Crystal record: La2PtAg3 (Pmm2)

La2PtAg3 was derived from La2PtCu3 (Pmm2) by replacing Cu by Ag.

Method
Structure relaxed by r2SCAN in our DFT code. Relaxed separately: the hybrid HSE06 (our DFT code), PBEsol (our DFT code) and the machine-learned potential SevenNet-l3i5.

Computing times, on virtual CPUs of a shared AMD EPYC server
Method | k-points | One run
r2SCAN (our DFT code) | 10×7×4 | 91 s on 1 CPU
r2SCAN (VASP) | 10×7×4 | not given
PBEsol (our DFT code) | 10×7×4 | 56 s on 1 CPU
rSCAN (VASP) | 10×7×4 | not given
N12-SX (VASP) | 8×6×4 | not given
HSE06 (our DFT code) | 8×6×3 | 64 s on 4 CPUs
SevenNet-l3i5 | n/a | under 1 s on 1 CPU
One run is the wall time to compute the 6-atom cell from scratch, at fixed geometry with those k-points, plus any analysis of its bands, orbitals and charges, which differs between methods. N12-SX (VASP) takes its exact exchange from every second k-point along each axis.

HSE06 tends to make a metal's bands too wide and its moments too large, so a GGA is often nearer to measurement. The density of states is a broadened average over interpolated bands, and can be 20% or more from the value at the Fermi level itself. The k-mesh alone can make changes of about 3% in the density of states, so its trend here is hardly resolved.

Structure
data_La2PtAg3
_symmetry_space_group_name_H-M 'Pmm2'
_symmetry_Int_Tables_number 25
_cell_length_a 3.751
_cell_length_b 4.802
_cell_length_c 8.085
_cell_angle_alpha 90
_cell_angle_beta 90
_cell_angle_gamma 90
loop_
_atom_site_label
_atom_site_fract_x
_atom_site_fract_y
_atom_site_fract_z
Ag1 0.5 0 0.6624
Ag2 0.5 0.5 0.1532
Ag3 0.5 0.5 0.8189
La1 0 0 0.0243
La2 0 0.5 0.4704
Pt1 0.5 0 0.3221

Properties
Property | r2SCAN | HSE06 | PBEsol | SevenNet-l3i5
Formation energy (eV/atom) | −0.535 | −0.535 | −0.460 | −0.533
Volume per atom (Å³) | 24.27 | 24.78 | 23.17 | 24.62
Bulk modulus (GPa) | n/a | n/a | n/a | 63
Density of states at E_F (states/eV per atom) | 0.74 | 0.67 | 0.76 | n/a
Highest phonon at Γ (cm⁻¹) | 167 | n/a | 173 | 153

It has no band gap in r2SCAN. It has none in N12-SX or HSE06 either. GAM in the program VASP disagrees on the density of states at E_F, giving 1.01 states/eV per atom.

Stability
At 0 K, r2SCAN finds no imaginary vibration at the zone centre, though PBEsol finds almost no stiffness against one strain.